Relaxed structures: Al2GaP3

Biaxial strain was applied to Al2GaP3 in the (001) plane. Positive strain is tensile. Indices refer to the conventional cell of the ordered crystal (Cc). On the cubic axes of the simpler crystal in which Ga and Al aren't told apart, (001) is of the type {111}. The atoms and the rest of the lattice relaxed, so that the only stress is the imposed one.

Al2GaP3 (Cc), -1.5% biaxial strain in the (001) plane, relaxed in PBEsol (VASP):
{"group": "Cc", "cell": {"a": 6.588, "b": 11.409, "c": 6.726, "beta": 109.06}, "sites": [["Al", "4a", 0.4175, 0.2502, 0.0013], ["Al", "4a", 0.418, 0.0834, 0.5014], ["Ga", "4a", 0.4178, 0.4171, 0.5014], ["P", "4a", 0.0411, 0.2494, 0.8729], ["P", "4a", 0.0412, 0.083, 0.3721], ["P", "4a", 0.0422, 0.4166, 0.3731]]}

Al2GaP3 (Cc), +1.5% biaxial strain in the (001) plane, relaxed in PBEsol (VASP):
{"group": "Cc", "cell": {"a": 6.788, "b": 11.757, "c": 6.653, "beta": 109.89}, "sites": [["Al", "4a", 0.4164, 0.0834, 0.5022], ["Al", "4a", 0.4171, 0.2502, 0.0023], ["Ga", "4a", 0.4167, 0.417, 0.5019], ["P", "4a", 0.29, 0.0834, 0.1236], ["P", "4a", 0.2909, 0.417, 0.1241], ["P", "4a", 0.2911, 0.2506, 0.6238]]}

Al2GaP3 (Cc), +3% biaxial strain in the (001) plane, relaxed in PBEsol (VASP):
{"group": "Cc", "cell": {"a": 6.889, "b": 11.931, "c": 6.621, "beta": 110.3}, "sites": [["Al", "4a", 0.4169, 0.0834, 0.5038], ["Al", "4a", 0.4176, 0.2502, 0.0038], ["Ga", "4a", 0.4172, 0.4169, 0.5032], ["P", "4a", 0.2896, 0.0834, 0.1222], ["P", "4a", 0.2903, 0.417, 0.1224], ["P", "4a", 0.2906, 0.2505, 0.6223]]}

Al2GaP3 (Cc), +3% biaxial strain in the (001) plane, other dimensions held, relaxed in PBEsol (VASP):
{"group": "Cc", "cell": {"a": 6.889, "b": 11.931, "c": 6.71, "beta": 110.01}, "sites": [["Al", "4a", 0.4165, 0.0833, 0.5025], ["Al", "4a", 0.4172, 0.2502, 0.0025], ["Ga", "4a", 0.4168, 0.4169, 0.5021], ["P", "4a", 0.2901, 0.0834, 0.1234], ["P", "4a", 0.2907, 0.417, 0.1237], ["P", "4a", 0.2909, 0.2504, 0.6235]]}
